Relaxed structures: Ca3PbF8

One point defect at a time was put into Ca3PbF8: F vacancy; Pb-on-Ca antisite; O interstitial. The perfect cell has 24 atoms. Its lattice was held, and the atoms relaxed.

A neutral F vacancy in Ca3PbF8 (Pm-3m), 24-atom cell, spin-polarized, relaxed in PBE (VASP):
{"group": "R3m", "cell": {"a": 7.982, "c": 19.551}, "sites": [["Ca", "9b", 0.0022, 0.5011, 0.4986], ["Ca", "9b", 0.0144, 0.5072, 0.0018], ["F", "3a", 0, 0, 0.1252], ["F", "3a", 0, 0, 0.3656], ["F", "3a", 0, 0, 0.8711], ["F", "9b", 0.0234, 0.5117, 0.8775], ["F", "9b", 0.0339, 0.5169, 0.3708], ["F", "9b", 0.1691, 0.3382, 0.9572], ["F", "9b", 0.1725, 0.345, 0.459], ["Pb", "3a", 0, 0, 0.5165], ["Pb", "3a", 0, 0, 0.9976]]}

A neutral Pb-on-Ca antisite in Ca3PbF8 (Pm-3m), 24-atom cell, relaxed in PBE (VASP):
{"group": "I4/mmm", "cell": {"a": 7.982, "c": 11.288}, "sites": [["Ca", "2a", 0, 0, 0], ["Ca", "8f", 0.25, 0.25, 0.25], ["F", "16n", 0, 0.2404, 0.1276], ["F", "16n", 0, 0.2508, 0.3637], ["Pb", "2b", 0, 0, 0.5], ["Pb", "4c", 0, 0.5, 0]]}
